Crystal record: CaNi3SiGe3O12 (R-3)

CaNi3SiGe3O12 was modelled from CaCu3Ge4O12 (Im-3) by replacing 25% of the Ge by Si in an ordered pattern, then replacing Cu by Ni.

We optimised the atoms and lattice with plane-wave HSE06 in our DFT code, keeping the symmetry. For comparison we relaxed it with r2SCAN (our DFT code).

Computing times, on virtual CPUs of a shared AMD EPYC server
Method | k-points | One run
HSE06 (our DFT code) | 4×4×4 | 80 s on 4 CPUs
HSE06 (VASP) | 3×3×3 | not given
r2SCAN (our DFT code) | 4×4×4 | 78 s on 1 CPU
rSCAN (VASP) | 4×4×4 | not given
MS1 (VASP) | 4×4×4 | not given
PBE0 (VASP) | 2×2×2 | not given
PBEsol+DMFT (w2dynamics) | 6×6×6 | not given
One run is the wall time to compute the 20-atom cell from scratch, at fixed geometry with those k-points, plus any analysis of its bands, orbitals and charges, which differs between methods. Semilocal runs correct the energies, forces and stresses of HSE06 (VASP) for a coarse k-mesh, and a single run's time leaves them out. DMFT's k-points and times are for primitive cells, which can have fewer atoms, and one run covers its bands and all the iterations of its loop.

The spins were started parallel, and another order may lie lower.

Band gap (eV): HSE06 gives 4.08, r2SCAN gives 1.60
Formation energy (eV/atom): HSE06 gives −1.866, r2SCAN gives −1.860
Spin moment per atom (μB): HSE06 gives 0.30, r2SCAN gives 0.30
Volume per atom (Å³): HSE06 gives 9.18, r2SCAN gives 9.19

MS1 in the program VASP disagrees on the spin moment per atom, giving 0.00 μB. Local-orbital PBEsol in the program CP2K disagrees on the band gap, giving 0.33 eV. Dynamical mean-field theory (PBEsol+DMFT in w2dynamics; U = 8.9 eV and J = 0.93 eV on Ni d; a static U of 8 eV on O p) describes the paramagnet at 600 K. Such results depend on U and J, and a gap is typically 0.6 eV off. The paramagnet is an insulator, whose gap is set by a wide band with few states. It has a gap of about 3.9 eV and unscreened d moments of up to 1.9 μB.

At 0 K, the machine-learned potential PET-OMat-S finds no imaginary vibration at the zone centre.

The crystal is trigonal (R-3). Its primitive cell in POSCAR format:
CaNi3SiGe3O12
1.0
-3.5844 3.5844 3.5844
3.5798 -3.5798 3.5752
3.5798 3.5752 -3.5798
O Ca Ni Si Ge
12 1 3 1 3
Direct
0.2008 0.7105 0.8953
0.7992 0.2895 0.1047
0.8079 0.7006 0.5089
0.1921 0.2994 0.4911
0.3055 0.1047 0.8152
0.6945 0.8953 0.1848
0.299 0.4911 0.1917
0.701 0.5089 0.8083
0.4903 0.1848 0.2895
0.5097 0.8152 0.7105
0.1073 0.8083 0.2994
0.8927 0.1917 0.7006
0 0 0
0.5 0.5 0
0.5 0 0.5
0 0.5 0.5
0.5 0 0
0.5 0.5 0.5
0 0.5 0
0 0 0.5